Tetragonal GdNiSb2 from first principles

The starting structure is a calculated one from the Open Quantum Materials Database.

How was it computed?
The geometry is from PBEsol (VASP, 500 eV cutoff) under symmetry constraints. Single-point runs followed with r2SCAN (VASP) and MS0 (VASP). Values from the machine-learned potential PET-OMat-S follow a separate relaxation.

Computing times, on virtual CPUs of a shared Intel Xeon server
Method | k-points | One run
PBEsol (VASP) | 9×9×4 | not given
r2SCAN (VASP) | 9×9×4 | not given
MS0 (VASP) | 9×9×4 | not given
PET-OMat-S | n/a | under 1 s on 1 CPU
PBEsol+DMFT (w2dynamics) | 8×8×4 | 7.1 min on 8 CPUs
One run is the wall time to compute the 8-atom cell from scratch, at fixed geometry with those k-points, plus any analysis of its bands, orbitals and charges, which differs between methods. DMFT's k-points and times are for primitive cells, which can have fewer atoms, and one run covers its bands and all the iterations of its loop.

PBEsol: Without U the 4f levels lie too near the Fermi level. r2SCAN: Without U the 4f levels lie too near the Fermi level. MS0: Without U the 4f levels lie too near the Fermi level. MS0 is the first meta-GGA “made simple”. The density of states is a broadened average over interpolated bands, and can be 20% or more from the value at the Fermi level itself. The spins were started parallel, and another order may lie lower.

Where are the atoms?
The crystal is tetragonal (P4/nmm). Its primitive cell in fractional coordinates:
a, b, c = 4.312, 4.312, 9.339 Å; α, β, γ = 90°, 90°, 90°
Ni 0 0 0
Ni 0.5 0.5 0
Sb 0 0 0.5
Sb 0.5 0.5 0.5
Sb 0.5 0 0.8583
Sb 0 0.5 0.1417
Gd 0.5 0 0.2379
Gd 0 0.5 0.7621

What is known of its stability?
At 0 K, PET-OMat-S finds a vibration that is very soft or unstable.

What does the calculation predict?
Property | Method and value
Formation energy (eV/atom) | PBEsol gives −0.763, PET-OMat-S gives −0.699
Spin moment per atom (μB) | PBEsol gives 1.75, r2SCAN gives 1.78, MS0 gives 1.79
Volume per atom (Å³) | PBEsol gives 21.70, PET-OMat-S gives 22.80
Density of states at E_F (states/eV per atom) | PBEsol gives 0.68, r2SCAN gives 0.57, MS0 gives 0.55

It has no band gap in PBEsol. Dynamical mean-field theory (PBEsol+DMFT in w2dynamics; U = 8.5 eV and J = 0.93 eV on Ni d; a static U of 2 eV on Sb p; no 4f states) describes the paramagnet at 600 K. Such results depend on U and J, and some true Mott insulators stay metals. The paramagnet is a Fermi liquid. It has a mass enhancement of 1.2 and no large unscreened d moment.